Zr3CN2 (P21/m)

Zr3CN2 was derived from Hf3CN2 (P21/m; itself made from HfN by substitution) by replacing Hf by Zr.

How was it computed?
The geometry is from r2SCAN (VASP, 520 eV cutoff) under symmetry constraints. Values from PBEsol (VASP) and the machine-learned potential PET-OMat-S follow a separate relaxation.

Computing times, on virtual CPUs of a shared Intel Xeon server
Method | k-points | One run
r2SCAN (VASP) | 6×10×4 | 2.3 min on 6 CPUs
PBEsol (VASP) | 6×10×4 | 3.4 min on 2 CPUs
revTPSS (VASP) | 6×10×4 | 5.1 min on 4 CPUs
PET-OMat-S | n/a | under 1 s on 1 CPU
One run is the wall time to compute the 12-atom cell from scratch, at fixed geometry with those k-points, plus any analysis of its bands, orbitals and charges, which differs between methods.

The formation energy's elemental references include diamond-cubic C. The density of states is a broadened average over interpolated bands, and can be 20% or more from the value at the Fermi level itself.

What does the calculation predict?
Formation energy (eV/atom): r2SCAN gives −1.730, PBEsol gives −1.659, PET-OMat-S gives −1.559
Volume per atom (Å³): r2SCAN gives 12.42, PBEsol gives 12.14, PET-OMat-S gives 12.46
Bulk modulus (GPa): PET-OMat-S gives 230
Density of states within 0.4 eV of E_F (states/eV per atom): r2SCAN gives 0.28, PBEsol gives 0.28

It has no band gap in r2SCAN, and the states at the Fermi level are mainly Zr d.

What is known of its stability?
At 0 K, PET-OMat-S finds no imaginary vibration in a supercell of 24 atoms.

Where are the atoms?
The crystal is monoclinic, P21/m (No. 11), with a = 5.679 Å, b = 3.275 Å, c = 8.014 Å, β = 90.0°. Its sites are C 2e (0.416, 1/4, 0.669); N 2e (0.754, 1/4, 0.002), 2e (0.082, 1/4, 0.329); Zr 2e (0.419, 1/4, 0.168), 2e (0.747, 1/4, 0.500), 2e (0.087, 1/4, 0.832).